Relaxed structures: Hf5ZrRu6

Films of Hf5ZrRu6 with (010) faces were cut to different thicknesses. Each has the bulk's composition, and bare surfaces. Indices refer to the conventional cell of the ordered crystal (Cmmm). On the cubic axes of the simpler crystal in which Zr and Hf aren't told apart, (010) is of the type {110}. The in-plane lattice was held at the bulk's, and all atoms relaxed.

The (010) surface of Hf5ZrRu6 (Cmmm), 6.8 Å film, relaxed in r2SCAN:
12
Lattice="6.4639 0 0 0 4.5761 0 0 0 17.5602" pbc="T T F"
Hf 0 0 6.506
Hf 3.232 0 6.491
Ru 1.614 2.288 6.623
Ru 4.85 2.288 6.623
Ru 1.61 0 8.78
Ru 4.854 0 8.78
Hf 0 2.288 8.78
Zr 3.232 2.288 8.78
Ru 1.614 2.288 10.937
Ru 4.85 2.288 10.937
Hf 0 0 11.054
Hf 3.232 0 11.069

The (010) surface of Hf5ZrRu6 (Cmmm), 6.8 Å film, relaxed in PBEsol:
12
Lattice="6.4208 0 0 0 4.5421 0 0 0 17.5602" pbc="T T F"
Hf 0 0 6.515
Hf 3.21 0 6.502
Ru 1.604 2.271 6.639
Ru 4.817 2.271 6.639
Ru 1.601 0 8.78
Ru 4.82 0 8.78
Hf 0 2.271 8.78
Zr 3.21 2.271 8.78
Ru 1.604 2.271 10.921
Ru 4.817 2.271 10.921
Hf 0 0 11.045
Hf 3.21 0 11.058

The (010) surface of Hf5ZrRu6 (Cmmm), 13.6 Å film, relaxed in r2SCAN:
24
Lattice="6.4639 0 0 0 4.5761 0 0 0 24.3791" pbc="T T F"
Hf 3.232 0 6.439
Hf 0 0 6.461
Ru 1.614 2.288 6.646
Ru 4.85 2.288 6.646
Hf 0 2.288 8.737
Zr 3.232 2.288 8.724
Ru 1.609 0 8.769
Ru 4.855 0 8.769
Hf 0 0 11.043
Hf 3.232 0 11.049
Ru 1.613 2.288 11.07
Ru 4.851 2.288 11.07
Ru 1.613 0 13.309
Ru 4.851 0 13.309
Hf 0 2.288 13.336
Hf 3.232 2.288 13.33
Hf 0 0 15.642
Ru 1.609 2.288 15.61
Ru 4.855 2.288 15.61
Zr 3.232 0 15.655
Ru 1.614 0 17.733
Ru 4.85 0 17.733
Hf 0 2.288 17.918
Hf 3.232 2.288 17.94

The (010) surface of Hf5ZrRu6 (Cmmm), 13.6 Å film, relaxed in PBEsol:
24
Lattice="6.4208 0 0 0 4.5421 0 0 0 24.3791" pbc="T T F"
Hf 0 0 6.496
Hf 3.21 0 6.476
Ru 1.604 2.271 6.681
Ru 4.816 2.271 6.681
Ru 1.6 0 8.783
Ru 4.821 0 8.783
Hf 0 2.271 8.763
Zr 3.21 2.271 8.75
Hf 0 0 11.05
Hf 3.21 0 11.055
Ru 1.603 2.271 11.074
Ru 4.818 2.271 11.074
Ru 1.603 0 13.305
Ru 4.818 0 13.305
Hf 0 2.271 13.329
Hf 3.21 2.271 13.324
Hf 0 0 15.617
Zr 3.21 0 15.629
Ru 1.6 2.271 15.596
Ru 4.821 2.271 15.596
Ru 1.604 0 17.698
Ru 4.816 0 17.698
Hf 0 2.271 17.883
Hf 3.21 2.271 17.903

The (010) surface of Hf5ZrRu6 (Cmmm), 20.5 Å film, relaxed in r2SCAN:
36
Lattice="6.4639 0 0 0 4.5761 0 0 0 31.198" pbc="T T F"
Hf 0 0 6.428
Hf 3.232 0 6.406
Ru 1.614 2.288 6.621
Ru 4.85 2.288 6.621
Ru 1.609 0 8.749
Ru 4.855 0 8.749
Hf 0 2.288 8.708
Zr 3.232 2.288 8.696
Hf 0 0 11.01
Hf 3.232 0 11.015
Ru 1.612 2.288 11.05
Ru 4.851 2.288 11.05
Ru 1.612 0 13.309
Ru 4.852 0 13.309
Hf 0 2.288 13.302
Hf 3.232 2.288 13.293
Hf 0 0 15.599
Zr 3.232 0 15.599
Ru 1.609 2.288 15.599
Ru 4.855 2.288 15.599
Ru 1.612 0 17.889
Ru 4.852 0 17.889
Hf 0 2.288 17.896
Hf 3.232 2.288 17.905
Ru 1.612 2.288 20.148
Ru 4.851 2.288 20.148
Hf 0 0 20.188
Hf 3.232 0 20.183
Ru 1.609 0 22.449
Ru 4.855 0 22.449
Hf 0 2.288 22.49
Zr 3.232 2.288 22.502
Ru 1.614 2.288 24.576
Ru 4.85 2.288 24.576
Hf 0 0 24.77
Hf 3.232 0 24.792

The (010) surface of Hf5ZrRu6 (Cmmm), 20.5 Å film, relaxed in PBEsol:
36
Lattice="6.4208 0 0 0 4.5421 0 0 0 31.198" pbc="T T F"
Hf 0 0 6.486
Hf 3.21 0 6.467
Ru 1.604 2.271 6.678
Ru 4.816 2.271 6.678
Zr 3.21 2.271 8.746
Ru 1.6 0 8.787
Ru 4.821 0 8.787
Hf 0 2.271 8.758
Hf 0 0 11.043
Hf 3.21 0 11.048
Ru 1.602 2.271 11.077
Ru 4.818 2.271 11.077
Ru 1.602 0 13.322
Ru 4.819 0 13.322
Hf 0 2.271 13.32
Hf 3.21 2.271 13.312
Hf 0 0 15.599
Zr 3.21 0 15.599
Ru 1.6 2.271 15.599
Ru 4.821 2.271 15.599
Ru 1.602 0 17.876
Ru 4.819 0 17.876
Hf 0 2.271 17.878
Hf 3.21 2.271 17.886
Hf 3.21 0 20.15
Ru 1.602 2.271 20.121
Ru 4.818 2.271 20.121
Hf 0 0 20.155
Ru 1.6 0 22.411
Ru 4.821 0 22.411
Hf 0 2.271 22.44
Zr 3.21 2.271 22.452
Ru 1.604 2.271 24.52
Ru 4.816 2.271 24.52
Hf 0 0 24.712
Hf 3.21 0 24.731
